Relaxed structures: Pd3AuSn2

One point defect at a time was put into Pd3AuSn2: Pd vacancy (14-fold site); Au vacancy. The perfect cell has 36 atoms. Its lattice was held, and the atoms relaxed.

Pd3AuSn2 (P-3m1), relaxed in PBEsol (Quantum ESPRESSO):
{"group": "P-3m1", "cell": {"a": 4.543, "c": 5.69}, "sites": [["Au", "1b", 0, 0, 0.5], ["Pd", "1a", 0, 0, 0], ["Pd", "2d", "1/3", "2/3", 0.7098], ["Sn", "2d", "1/3", "2/3", 0.2081]]}

A neutral Pd vacancy (14-fold site) in Pd3AuSn2 (P-3m1), 36-atom cell, relaxed in PBEsol (Quantum ESPRESSO):
{"group": "P-31m", "cell": {"a": 7.869, "c": 11.381}, "sites": [["Au", "2e", 0, 0, 0.2358], ["Au", "4h", "1/3", "2/3", 0.2512], ["Pd", "1b", 0, 0, 0.5], ["Pd", "2c", "1/3", "2/3", 0], ["Pd", "2d", "1/3", "2/3", 0.5], ["Pd", "6k", 0, 0.3327, 0.3533], ["Pd", "6k", 0, 0.346, 0.8569], ["Sn", "6k", 0, 0.32, 0.102], ["Sn", "6k", 0, 0.3323, 0.6043]]}

A neutral Au vacancy in Pd3AuSn2 (P-3m1), 36-atom cell, relaxed in PBEsol (Quantum ESPRESSO):
{"group": "P-31m", "cell": {"a": 7.869, "c": 11.381}, "sites": [["Au", "1a", 0, 0, 0], ["Au", "2c", "1/3", "2/3", 0], ["Au", "2d", "1/3", "2/3", 0.5], ["Pd", "2e", 0, 0, 0.2571], ["Pd", "4h", "1/3", "2/3", 0.2483], ["Pd", "6k", 0, 0.3383, 0.1149], ["Pd", "6k", 0, 0.3579, 0.6171], ["Sn", "6k", 0, 0.3073, 0.3695], ["Sn", "6k", 0, 0.3292, 0.859]]}
